Relaxed structures: Ta5Si3

In Ta5Si3, every Si atom was replaced by C or Ge. Each began in the structure of Ta5Si3, and the atoms and the lattice relaxed within its symmetry.

Ta5Ge3 (P63/mcm), unstable to distortion according to a learned potential, relaxed in PBEsol:
{"group": "P6_3/mcm", "cell": {"a": 7.571, "c": 5.278}, "sites": [["Ge", "6g", 0, 0.3962, 0.75], ["Ta", "4d", "1/3", "2/3", 0], ["Ta", "6g", 0, 0.2397, 0.25]]}

Ta5Ge3 (P63/mcm), held on the lattice of Ta5Si3, relaxed in PBEsol:
{"group": "P6_3/mcm", "cell": {"a": 7.463, "c": 5.22}, "sites": [["Ge", "6g", 0, 0.3969, 0.75], ["Ta", "4d", "1/3", "2/3", 0], ["Ta", "6g", 0, 0.239, 0.25]]}
